Relaxed structures: Al3B4N7

Hydrostatic pressure was applied to Al3B4N7. The atoms and the lattice relaxed at each pressure.

Al3B4N7 (Cm), unstable to distortion according to a learned potential, relaxed in rVV10:
{"group": "Cm", "cell": {"a": 7.37, "b": 6.666, "c": 7.344, "beta": 119.72}, "sites": [["Al", "2a", 0.0152, 0, 0.9921], ["Al", "2a", 0.1495, 0, 0.4545], ["Al", "2a", 0.192, 0.5, 0.127], ["B", "2a", 0.0753, 0.5, 0.7124], ["B", "2a", 0.2851, 0, 0.8561], ["B", "2a", 0.3519, 0.5, 0.5674], ["B", "2a", 0.4306, 0, 0.2927], ["N", "2a", 0.0539, 0, 0.774], ["N", "2a", 0.1186, 0.5, 0.523], ["N", "2a", 0.2202, 0, 0.2569], ["N", "2a", 0.2503, 0.5, 0.9209], ["N", "2a", 0.3694, 0, 0.7081], ["N", "2a", 0.385, 0.5, 0.3917], ["N", "2a", 0.4362, 0, 0.09]]}

Al3B4N7 (Cm), at 2 GPa, relaxed in r2SCAN+rVV10:
{"group": "Cm", "cell": {"a": 7.306, "b": 6.192, "c": 7.261, "beta": 119.49}, "sites": [["Al", "2a", 0.0144, 0, 0.9923], ["Al", "2a", 0.1491, 0, 0.4556], ["Al", "2a", 0.1929, 0.5, 0.1276], ["B", "2a", 0.075, 0.5, 0.7124], ["B", "2a", 0.2849, 0, 0.8558], ["B", "2a", 0.3526, 0.5, 0.5679], ["B", "2a", 0.4304, 0, 0.2925], ["N", "2a", 0.0543, 0, 0.7741], ["N", "2a", 0.1185, 0.5, 0.5225], ["N", "2a", 0.2196, 0, 0.2566], ["N", "2a", 0.2501, 0.5, 0.9202], ["N", "2a", 0.3697, 0, 0.7081], ["N", "2a", 0.3849, 0.5, 0.3914], ["N", "2a", 0.4367, 0, 0.0899]]}

Al3B4N7 (Cm), at 2 GPa, relaxed in rVV10:
{"group": "Cm", "cell": {"a": 7.356, "b": 6.343, "c": 7.319, "beta": 119.59}, "sites": [["Al", "2a", 0.0142, 0, 0.9919], ["Al", "2a", 0.1496, 0, 0.4549], ["Al", "2a", 0.1929, 0.5, 0.1279], ["B", "2a", 0.0749, 0.5, 0.7124], ["B", "2a", 0.2849, 0, 0.8559], ["B", "2a", 0.3526, 0.5, 0.5679], ["B", "2a", 0.4305, 0, 0.2924], ["N", "2a", 0.0542, 0, 0.7742], ["N", "2a", 0.1185, 0.5, 0.5226], ["N", "2a", 0.2199, 0, 0.2563], ["N", "2a", 0.2496, 0.5, 0.9204], ["N", "2a", 0.3694, 0, 0.708], ["N", "2a", 0.3854, 0.5, 0.3921], ["N", "2a", 0.4366, 0, 0.0899]]}

Al3B4N7 (Cm), at 4 GPa, relaxed in r2SCAN+rVV10:
{"group": "Cm", "cell": {"a": 7.296, "b": 5.988, "c": 7.239, "beta": 119.34}, "sites": [["Al", "2a", 0.0134, 0, 0.9921], ["Al", "2a", 0.1492, 0, 0.456], ["Al", "2a", 0.1937, 0.5, 0.1285], ["B", "2a", 0.0746, 0.5, 0.7123], ["B", "2a", 0.2848, 0, 0.8557], ["B", "2a", 0.3533, 0.5, 0.5684], ["B", "2a", 0.4304, 0, 0.2922], ["N", "2a", 0.0546, 0, 0.7743], ["N", "2a", 0.1185, 0.5, 0.5222], ["N", "2a", 0.2194, 0, 0.2559], ["N", "2a", 0.2494, 0.5, 0.9198], ["N", "2a", 0.3697, 0, 0.708], ["N", "2a", 0.3853, 0.5, 0.3918], ["N", "2a", 0.4371, 0, 0.0898]]}

Al3B4N7 (Cm), at 4 GPa, relaxed in rVV10:
{"group": "Cm", "cell": {"a": 7.344, "b": 6.126, "c": 7.297, "beta": 119.47}, "sites": [["Al", "2a", 0.0133, 0, 0.9918], ["Al", "2a", 0.1496, 0, 0.4551], ["Al", "2a", 0.1935, 0.5, 0.1287], ["B", "2a", 0.0746, 0.5, 0.7124], ["B", "2a", 0.2848, 0, 0.8558], ["B", "2a", 0.3531, 0.5, 0.5683], ["B", "2a", 0.4305, 0, 0.2922], ["N", "2a", 0.0544, 0, 0.7744], ["N", "2a", 0.1185, 0.5, 0.5224], ["N", "2a", 0.2198, 0, 0.2557], ["N", "2a", 0.2491, 0.5, 0.9201], ["N", "2a", 0.3694, 0, 0.7079], ["N", "2a", 0.3858, 0.5, 0.3924], ["N", "2a", 0.437, 0, 0.0898]]}

Al3B4N7 (Cm), at 6 GPa, relaxed in r2SCAN+rVV10:
{"group": "Cm", "cell": {"a": 7.286, "b": 5.828, "c": 7.218, "beta": 119.21}, "sites": [["Al", "2a", 0.0125, 0, 0.9919], ["Al", "2a", 0.1492, 0, 0.4563], ["Al", "2a", 0.1943, 0.5, 0.1293], ["B", "2a", 0.0743, 0.5, 0.7122], ["B", "2a", 0.2846, 0, 0.8556], ["B", "2a", 0.3538, 0.5, 0.5689], ["B", "2a", 0.4303, 0, 0.292], ["N", "2a", 0.0548, 0, 0.7744], ["N", "2a", 0.1185, 0.5, 0.5219], ["N", "2a", 0.2192, 0, 0.2553], ["N", "2a", 0.2488, 0.5, 0.9194], ["N", "2a", 0.3697, 0, 0.7078], ["N", "2a", 0.3857, 0.5, 0.3921], ["N", "2a", 0.4375, 0, 0.0896]]}

Al3B4N7 (Cm), at 6 GPa, relaxed in rVV10:
{"group": "Cm", "cell": {"a": 7.332, "b": 5.958, "c": 7.276, "beta": 119.35}, "sites": [["Al", "2a", 0.0126, 0, 0.9916], ["Al", "2a", 0.1496, 0, 0.4554], ["Al", "2a", 0.1941, 0.5, 0.1294], ["B", "2a", 0.0743, 0.5, 0.7123], ["B", "2a", 0.2847, 0, 0.8557], ["B", "2a", 0.3536, 0.5, 0.5688], ["B", "2a", 0.4305, 0, 0.292], ["N", "2a", 0.0547, 0, 0.7745], ["N", "2a", 0.1185, 0.5, 0.5221], ["N", "2a", 0.2196, 0, 0.2551], ["N", "2a", 0.2486, 0.5, 0.9197], ["N", "2a", 0.3694, 0, 0.7079], ["N", "2a", 0.3861, 0.5, 0.3926], ["N", "2a", 0.4372, 0, 0.0897]]}

Al3B4N7 (Cm), at 8 GPa, relaxed in r2SCAN+rVV10:
{"group": "Cm", "cell": {"a": 7.277, "b": 5.7, "c": 7.198, "beta": 119.08}, "sites": [["Al", "2a", 0.0116, 0, 0.9919], ["Al", "2a", 0.1491, 0, 0.4565], ["Al", "2a", 0.195, 0.5, 0.1301], ["B", "2a", 0.0741, 0.5, 0.7122], ["B", "2a", 0.2845, 0, 0.8555], ["B", "2a", 0.3544, 0.5, 0.5693], ["B", "2a", 0.4303, 0, 0.2918], ["N", "2a", 0.055, 0, 0.7746], ["N", "2a", 0.1185, 0.5, 0.5217], ["N", "2a", 0.219, 0, 0.2547], ["N", "2a", 0.2483, 0.5, 0.919], ["N", "2a", 0.3696, 0, 0.7076], ["N", "2a", 0.386, 0.5, 0.3923], ["N", "2a", 0.4379, 0, 0.0895]]}
